Relaxed structures: Sc3InS

In Sc3InS, one In atom in 7 was replaced by Zn, Ge or Bi. All runs used one cell of 35 atoms, in which the atoms and the lattice relaxed.

Sc3InS (R-3m), relaxed in r2SCAN:
{"group": "R-3m", "cell": {"a": 6.795, "c": 8.32}, "sites": [["In", "3a", 0, 0, 0], ["S", "3b", 0, 0, 0.5], ["Sc", "9e", 0, 0.5, 0]]}

Sc3InS (R-3m), relaxed in PBEsol:
{"group": "R-3m", "cell": {"a": 6.73, "c": 8.24}, "sites": [["In", "3a", 0, 0, 0], ["S", "3b", 0, 0, 0.5], ["Sc", "9e", 0, 0.5, 0]]}

Sc3InS (R-3m), relaxed in r2SCAN+D3(BJ):
{"group": "R-3m", "cell": {"a": 6.756, "c": 8.272}, "sites": [["In", "3a", 0, 0, 0], ["S", "3b", 0, 0, 0.5], ["Sc", "9e", 0, 0.5, 0]]}

Zn substituting for In in Sc3InS (R-3m), 1 in 7, relaxed in r2SCAN:
{"group": "R-3", "cell": {"a": 17.958, "c": 8.313}, "sites": [["In", "18f", 0.0476, 0.2378, 0.6668], ["S", "3b", 0, 0, 0.5], ["S", "18f", 0.0476, 0.238, 0.1666], ["Sc", "9e", 0, 0.5, 0], ["Sc", "18f", 0.0229, 0.1178, 0.3304], ["Sc", "18f", 0.0234, 0.6188, 0.3343], ["Sc", "18f", 0.0703, 0.8586, 0.0009], ["Zn", "3a", 0, 0, 0]]}

Zn substituting for In in Sc3InS (R-3m), 1 in 7, relaxed in PBEsol:
{"group": "R-3", "cell": {"a": 17.787, "c": 8.232}, "sites": [["In", "18f", 0.0476, 0.2378, 0.6667], ["S", "3b", 0, 0, 0.5], ["S", "18f", 0.0476, 0.238, 0.1666], ["Sc", "9e", 0, 0.5, 0], ["Sc", "18f", 0.0231, 0.1178, 0.3305], ["Sc", "18f", 0.0236, 0.6189, 0.3339], ["Sc", "18f", 0.0705, 0.8584, 0.0007], ["Zn", "3a", 0, 0, 0]]}

Bi substituting for In in Sc3InS (R-3m), 1 in 7, relaxed in r2SCAN:
{"group": "R-3", "cell": {"a": 18.043, "c": 8.292}, "sites": [["Bi", "3a", 0, 0, 0], ["In", "18f", 0.048, 0.2388, 0.6668], ["S", "3b", 0, 0, 0.5], ["S", "18f", 0.0468, 0.237, 0.1656], ["Sc", "9e", 0, 0.5, 0], ["Sc", "18f", 0.0304, 0.6256, 0.313], ["Sc", "18f", 0.0363, 0.1237, 0.3358], ["Sc", "18f", 0.0802, 0.8528, 0.9875]]}

Bi substituting for In in Sc3InS (R-3m), 1 in 7, relaxed in PBEsol:
{"group": "R-3", "cell": {"a": 17.848, "c": 8.224}, "sites": [["Bi", "3a", 0, 0, 0], ["In", "18f", 0.0479, 0.2384, 0.6674], ["S", "3b", 0, 0, 0.5], ["S", "18f", 0.0471, 0.2375, 0.166], ["Sc", "9e", 0, 0.5, 0], ["Sc", "18f", 0.0289, 0.624, 0.3178], ["Sc", "18f", 0.0329, 0.1226, 0.3355], ["Sc", "18f", 0.0779, 0.8539, 0.9906]]}

Bi substituting for In in Sc3InS (R-3m), 1 in 7, relaxed in r2SCAN+D3(BJ):
{"group": "R-3", "cell": {"a": 17.93, "c": 8.249}, "sites": [["Bi", "3a", 0, 0, 0], ["In", "18f", 0.0479, 0.2387, 0.6673], ["S", "3b", 0, 0, 0.5], ["S", "18f", 0.0469, 0.2371, 0.1658], ["Sc", "9e", 0, 0.5, 0], ["Sc", "18f", 0.0298, 0.6249, 0.3148], ["Sc", "18f", 0.0352, 0.1233, 0.3357], ["Sc", "18f", 0.0794, 0.8532, 0.9887]]}
